Relaxed structures: Sn4S5Se3

The S and Se atoms of Sn4S5Se3 were arranged in different patterns on the sites that they share. All patterns used one cell of 12 atoms with 8 of these sites, and the atoms and the lattice relaxed.

Sn4S5Se3 (Cm), Cm order with 33% unlike pairs, relaxed in PBE+D3(BJ) (VASP):
{"group": "Cm", "cell": {"a": 24.436, "b": 3.734, "c": 6.458, "beta": 105.29}, "sites": [["S", "2a", 0.1286, 0.5, 0.2959], ["S", "2a", 0.1288, 0, 0.7947], ["S", "2a", 0.2473, 0.5, 0.7469], ["S", "2a", 0.2477, 0, 0.2476], ["S", "2a", 0.3714, 0, 0.7056], ["Se", "2a", 0.3783, 0.5, 0.2107], ["Se", "2a", 0.4977, 0, 0.4996], ["Se", "2a", 0.4977, 0.5, 0.9965], ["Sn", "2a", 0.0664, 0, 0.3995], ["Sn", "2a", 0.0671, 0.5, 0.9008], ["Sn", "2a", 0.3092, 0, 0.974], ["Sn", "2a", 0.3097, 0.5, 0.478]]}

Sn4S5Se3 (Cm), Cm order with 54% unlike pairs, relaxed in PBE+D3(BJ) (VASP):
{"group": "Cm", "cell": {"a": 24.44, "b": 3.736, "c": 6.451, "beta": 104.91}, "sites": [["S", "2a", 0.1211, 0.5, 0.9554], ["S", "2a", 0.1211, 0, 0.4536], ["S", "2a", 0.2446, 0, 0.2442], ["S", "2a", 0.3681, 0, 0.03], ["S", "2a", 0.4976, 0, 0.5], ["Se", "2a", 0.2376, 0.5, 0.7344], ["Se", "2a", 0.3757, 0.5, 0.5358], ["Se", "2a", 0.4901, 0.5, 0.9937], ["Sn", "2a", 0.0591, 0.5, 0.2286], ["Sn", "2a", 0.0593, 0, 0.7263], ["Sn", "2a", 0.306, 0.5, 0.1359], ["Sn", "2a", 0.3069, 0, 0.6363]]}

Sn4S5Se3 (Cm), Cm order with 50% unlike pairs, relaxed in PBE+D3(BJ) (VASP):
{"group": "Cm", "cell": {"a": 24.557, "b": 3.734, "c": 6.451, "beta": 104.82}, "sites": [["S", "2a", 0.117, 0.5, 0.9476], ["S", "2a", 0.2465, 0, 0.2493], ["S", "2a", 0.3695, 0, 0.0345], ["S", "2a", 0.4934, 0.5, 0.9908], ["S", "2a", 0.4941, 0, 0.4925], ["Se", "2a", 0.1236, 0, 0.4497], ["Se", "2a", 0.2392, 0.5, 0.7434], ["Se", "2a", 0.3765, 0.5, 0.5437], ["Sn", "2a", 0.0549, 0.5, 0.216], ["Sn", "2a", 0.0561, 0, 0.7212], ["Sn", "2a", 0.3079, 0, 0.6423], ["Sn", "2a", 0.3083, 0.5, 0.1433]]}

Sn4S5Se3 (Cm), Cm order with 46% unlike pairs, relaxed in PBE+D3(BJ) (VASP):
{"group": "Cm", "cell": {"a": 24.368, "b": 3.735, "c": 6.459, "beta": 105.37}, "sites": [["S", "2a", 0.1297, 0, 0.7954], ["S", "2a", 0.13, 0.5, 0.2961], ["S", "2a", 0.2542, 0.5, 0.7544], ["S", "2a", 0.3774, 0, 0.7113], ["S", "2a", 0.3778, 0.5, 0.209], ["Se", "2a", 0.0089, 0.5, 0.5088], ["Se", "2a", 0.0092, 0, 0.0072], ["Se", "2a", 0.2612, 0, 0.2602], ["Sn", "2a", 0.192, 0.5, 0.023], ["Sn", "2a", 0.1924, 0, 0.5268], ["Sn", "2a", 0.4396, 0.5, 0.6056], ["Sn", "2a", 0.4404, 0, 0.1059]]}
